Computed properties of Ge3SeSTe (C2/c)

This crystal was derived from Pb3S2Te (Immm) by replacing 50% of the S by Se in an ordered pattern, then replacing Pb by Ge.

How was it computed?
r2SCAN: meta-GGA DFT (VASP), gave the structure
HSE06: hybrid DFT (VASP), at the r2SCAN geometry
PBEsol: plane-wave DFT (VASP), relaxed for itself

Computing times, on virtual CPUs of a shared AMD EPYC server
Method | k-points | One run
r2SCAN (VASP) | 4×4×3 | not given
r2SCAN (GPAW) | 4×4×3 | 7.3 min on 8 CPUs
PBEsol (VASP) | 4×4×3 | not given
MGGAC (VASP) | 4×4×3 | not given
HSE06 (VASP) | 2×2×2 | not given
One run is the wall time to compute the 12-atom cell from scratch, at fixed geometry with those k-points, plus any analysis of its bands, orbitals and charges, which differs between methods.

A machine-learned potential finds that this structure, once disturbed, distorts and gains at least 47 meV per atom. Spin-orbit coupling is left out of the properties listed below, though the crystal holds Te. The formation energy's elemental references include the S8 molecule.

Where are the atoms?
data_Ge3SeSTe
_symmetry_space_group_name_H-M 'C2/c'
_symmetry_Int_Tables_number 15
_cell_length_a 6.943
_cell_length_b 12.051
_cell_length_c 7.001
_cell_angle_alpha 90
_cell_angle_beta 109.91
_cell_angle_gamma 90
loop_
_atom_site_label
_atom_site_fract_x
_atom_site_fract_y
_atom_site_fract_z
Se1 0 0.0853 0.25
S1 0 0.4071 0.25
Te1 0 0.247 0.75
Ge1 0.25 0.75 0
Ge2 0.2421 0.4276 0.0226

Ge has 2 S at 2.69 to 2.87, 2 Se at 2.72 to 3.03 and 2 Te at 2.85 to 3.00 Å.

What does the calculation predict?
Property | Method and value
Band gap (eV) | r2SCAN gives 0.00, HSE06 gives 0.19, PBEsol gives 0.00
Formation energy (eV/atom) | r2SCAN gives −0.049, PBEsol gives −0.154
Volume per atom (Å³) | r2SCAN gives 22.95, PBEsol gives 22.10

It has no band gap in r2SCAN.

What is known of its stability?
At 0 K, the machine-learned potential SevenNet-0 finds it unstable, with imaginary vibration at the zone centre (down to 124i cm⁻¹).